Relaxed structures: Cs2Ba2AsSb

Hydrostatic pressure was applied to Cs2Ba2AsSb. The atoms and the lattice relaxed at each pressure.

Cs2Ba2AsSb (P4mm), relaxed in TM (VASP):
{"group": "P4mm", "cell": {"a": 5.753, "c": 8.614}, "sites": [["As", "1b", 0.5, 0.5, 0.8235], ["Ba", "2c", 0, 0.5, 0.641], ["Cs", "1a", 0, 0, 0.9962], ["Cs", "1b", 0.5, 0.5, 0.248], ["Sb", "1a", 0, 0, 0.4208]]}

Cs2Ba2AsSb (P4mm), relaxed in r2SCAN+D4 (our DFT code):
{"group": "P4mm", "cell": {"a": 5.821, "c": 8.656}, "sites": [["As", "1b", 0.5, 0.5, 0.8202], ["Ba", "2c", 0, 0.5, 0.6411], ["Cs", "1a", 0, 0, 0.9998], ["Cs", "1b", 0.5, 0.5, 0.2446], ["Sb", "1a", 0, 0, 0.4239]]}

Cs2Ba2AsSb (P4mm), at 0.5 GPa, relaxed in r2SCAN (our DFT code):
{"group": "P4mm", "cell": {"a": 5.773, "c": 8.615}, "sites": [["As", "1b", 0.5, 0.5, 0.8231], ["Ba", "2c", 0, 0.5, 0.6412], ["Cs", "1a", 0, 0, 0.9982], ["Cs", "1b", 0.5, 0.5, 0.2456], ["Sb", "1a", 0, 0, 0.4214]]}

Cs2Ba2AsSb (P4mm), at 0.5 GPa, relaxed in PBEsol (our DFT code):
{"group": "P4mm", "cell": {"a": 5.643, "c": 8.511}, "sites": [["As", "1b", 0.5, 0.5, 0.8281], ["Ba", "2c", 0, 0.5, 0.6411], ["Cs", "1a", 0, 0, 0.997], ["Cs", "1b", 0.5, 0.5, 0.2467], ["Sb", "1a", 0, 0, 0.4166]]}

Cs2Ba2AsSb (P4mm), at 0.5 GPa, relaxed in LDA (GPAW):
{"group": "P4mm", "cell": {"a": 5.554, "c": 8.404}, "sites": [["As", "1b", 0.5, 0.5, 0.8336], ["Ba", "2c", 0, 0.5, 0.641], ["Cs", "1a", 0, 0, 0.994], ["Cs", "1b", 0.5, 0.5, 0.2485], ["Sb", "1a", 0, 0, 0.4125]]}

Cs2Ba2AsSb (P4mm), at 0.5 GPa, relaxed in r2SCAN+D4 (our DFT code):
{"group": "P4mm", "cell": {"a": 5.744, "c": 8.597}, "sites": [["As", "1b", 0.5, 0.5, 0.8247], ["Ba", "2c", 0, 0.5, 0.6412], ["Cs", "1a", 0, 0, 0.9975], ["Cs", "1b", 0.5, 0.5, 0.246], ["Sb", "1a", 0, 0, 0.42]]}

Cs2Ba2AsSb (P4mm), at 1 GPa, relaxed in r2SCAN (our DFT code):
{"group": "P4mm", "cell": {"a": 5.702, "c": 8.563}, "sites": [["As", "1b", 0.5, 0.5, 0.8272], ["Ba", "2c", 0, 0.5, 0.6413], ["Cs", "1a", 0, 0, 0.9961], ["Cs", "1b", 0.5, 0.5, 0.2468], ["Sb", "1a", 0, 0, 0.4179]]}

Cs2Ba2AsSb (P4mm), at 1 GPa, relaxed in PBEsol (our DFT code):
{"group": "P4mm", "cell": {"a": 5.57, "c": 8.468}, "sites": [["As", "1b", 0.5, 0.5, 0.8324], ["Ba", "2c", 0, 0.5, 0.6411], ["Cs", "1a", 0, 0, 0.9951], ["Cs", "1b", 0.5, 0.5, 0.2478], ["Sb", "1a", 0, 0, 0.4131]]}

Cs2Ba2AsSb (P4mm), at 1 GPa, relaxed in LDA (GPAW):
{"group": "P4mm", "cell": {"a": 5.49, "c": 8.367}, "sites": [["As", "1b", 0.5, 0.5, 0.8374], ["Ba", "2c", 0, 0.5, 0.6409], ["Cs", "1a", 0, 0, 0.9923], ["Cs", "1b", 0.5, 0.5, 0.2497], ["Sb", "1a", 0, 0, 0.4093]]}

Cs2Ba2AsSb (P4mm), at 1 GPa, relaxed in r2SCAN+D4 (our DFT code):
{"group": "P4mm", "cell": {"a": 5.675, "c": 8.546}, "sites": [["As", "1b", 0.5, 0.5, 0.8286], ["Ba", "2c", 0, 0.5, 0.6413], ["Cs", "1a", 0, 0, 0.9955], ["Cs", "1b", 0.5, 0.5, 0.2472], ["Sb", "1a", 0, 0, 0.4167]]}

Cs2Ba2AsSb (P4mm), at 2 GPa, relaxed in r2SCAN (our DFT code):
{"group": "P4mm", "cell": {"a": 5.581, "c": 8.479}, "sites": [["As", "1b", 0.5, 0.5, 0.8339], ["Ba", "2c", 0, 0.5, 0.6414], ["Cs", "1a", 0, 0, 0.9929], ["Cs", "1b", 0.5, 0.5, 0.2489], ["Sb", "1a", 0, 0, 0.4121]]}

Cs2Ba2AsSb (P4mm), at 2 GPa, relaxed in PBEsol (our DFT code):
{"group": "P4mm", "cell": {"a": 5.448, "c": 8.396}, "sites": [["As", "1b", 0.5, 0.5, 0.8394], ["Ba", "2c", 0, 0.5, 0.6411], ["Cs", "1a", 0, 0, 0.9921], ["Cs", "1b", 0.5, 0.5, 0.2497], ["Sb", "1a", 0, 0, 0.4073]]}

Cs2Ba2AsSb (P4mm), at 2 GPa, relaxed in LDA (GPAW):
{"group": "P4mm", "cell": {"a": 5.382, "c": 8.302}, "sites": [["As", "1b", 0.5, 0.5, 0.8435], ["Ba", "2c", 0, 0.5, 0.6409], ["Cs", "1a", 0, 0, 0.9897], ["Cs", "1b", 0.5, 0.5, 0.2515], ["Sb", "1a", 0, 0, 0.4042]]}

Cs2Ba2AsSb (P4mm), at 2 GPa, relaxed in r2SCAN+D4 (our DFT code):
{"group": "P4mm", "cell": {"a": 5.556, "c": 8.463}, "sites": [["As", "1b", 0.5, 0.5, 0.8352], ["Ba", "2c", 0, 0.5, 0.6414], ["Cs", "1a", 0, 0, 0.9924], ["Cs", "1b", 0.5, 0.5, 0.2492], ["Sb", "1a", 0, 0, 0.411]]}
